Trigonal LiNiFeF6 from first principles

The starting structure is that of LiMgAlF6 (P321), with Mg replaced by Ni, and Al replaced by Fe.

Method
VASP relaxed the atoms and the lattice in PBE+U, with PBE PAW potentials (Li_sv, F, Fe_pv, Ni_pv), a 520 eV cutoff, Gaussian smearing of 0.05 eV, U = 5.3 eV on Fe d, U = 6.2 eV on Ni d and 3×3×5 k-points along the computed cell's own vectors. r2SCAN was run once at that geometry, with no U, from the same starting spins. The spins are collinear and spin–orbit coupling is left out, so no moment has an orbital part. An atom's moment is the part within a sphere round it, so the atoms' moments needn't add up to the cell's. In a test, such moments on V to Ni lay typically 0.2 to 0.4 μB from measured ordered moments. In a test, a search of spin orders like the one below ended with antiparallel spins for three in four known antiferromagnets, and with parallel ones for seven in eight ferromagnets.

Computing times, on virtual CPUs of a shared Intel Xeon server
Method | k-points | Work | Runs | Total CPU time
PBE+U (VASP) | 3×3×5 | 1 cell of 27 atoms, relaxed | 12 | 7.5 h
r2SCAN (VASP) | 3×3×5 | 1 cell of 27 atoms, fixed geometry | 1 | 85 min
A total includes any relaxation, mostly from another method's geometry, and further runs for band edges, spin states, other properties or references, whose cells and meshes can differ.

The PBE+U formation energy is against the pure elements, each relaxed by the same method but with no U on Fe or Ni. It includes the fitted corrections of Wang et al. (2021) that the Materials Project uses: −0.462 eV for each F, −2.256 eV for each Fe and −2.541 eV for each Ni. In a test on known compounds, such values lay typically 0.05 eV per atom from measured enthalpies, and over 0.18 in one case of ten. It doesn't show whether the crystal is stable against other compounds.

Structure
The crystal is trigonal (P321). Its 27-atom cell in JSON:
{"lattice_angstrom": [[8.6963, 0.0, 0.0], [-4.3481, 7.5312, 0.0], [0.0, 0.0, 4.6119]], "species": ["Li", "Li", "Li", "F", "F", "F", "F", "F", "F", "F", "F", "F", "F", "F", "F", "F", "F", "F", "F", "F", "F", "Fe", "Fe", "Fe", "Ni", "Ni", "Ni"], "fractional": [[0.3023, 0.3023, 0.5], [0.0, 0.6977, 0.5], [0.6977, 0.0, 0.5], [0.0993, 0.2187, 0.228], [0.1194, 0.9007, 0.228], [0.7813, 0.8806, 0.228], [0.8806, 0.7813, 0.772], [0.9007, 0.1194, 0.772], [0.2187, 0.0993, 0.772], [0.454, 0.8825, 0.2579], [0.4286, 0.546, 0.2579], [0.1175, 0.5714, 0.2579], [0.5714, 0.1175, 0.7421], [0.546, 0.4286, 0.7421], [0.8825, 0.454, 0.7421], [0.215, 0.4505, 0.7285], [0.2355, 0.785, 0.7285], [0.5495, 0.7645, 0.7285], [0.7645, 0.5495, 0.2715], [0.785, 0.2355, 0.2715], [0.4505, 0.215, 0.2715], [0.0, 0.0, 0.0], [0.3333, 0.6667, 0.4938], [0.6667, 0.3333, 0.5062], [0.6448, 0.6448, 0.0], [0.0, 0.3552, 0.0], [0.3552, 0.0, 0.0]]}

Spin moments in μB, in the same order of atoms:
PBE+U: 0.00 0.00 0.00 0.06 0.06 0.06 0.06 0.06 0.06 0.06 0.06 0.06 0.06 0.06 0.06 0.06 0.06 0.06 0.06 0.06 0.06 4.42 4.42 4.42 −1.84 −1.84 −1.84
r2SCAN: 0.00 0.00 0.00 0.07 0.07 0.07 0.07 0.07 0.07 0.06 0.06 0.06 0.06 0.06 0.06 0.07 0.07 0.07 0.07 0.07 0.07 4.28 4.26 4.26 −1.75 −1.75 −1.75

Results
Net spin moment of the 27-atom cell: PBE+U gives 9.00 μB, r2SCAN gives 9.00 μB
Formation energy: PBE+U gives −2.683 eV/atom
Volume: PBE+U gives 11.19 Å³ per atom

In PBE+U the state given has antiparallel spins that don't cancel, and a gap at the computed k-points. Its spins started with sizes of 5 μB on Fe and 3 μB on Ni. The crystal was first relaxed from a start with parallel spins, and two other patterns of signs were then tried at that geometry. The lower lay 24 meV per atom of Fe or Ni below the first state, so it was relaxed in its turn and is the one given. The first had parallel spins, with a net moment of 21.00 μB for this cell. An order that wasn't tried may lie lower. The relaxation kept the symmetry of the atoms and their starting spins. Any distortions of under 0.02 Å were then averaged out.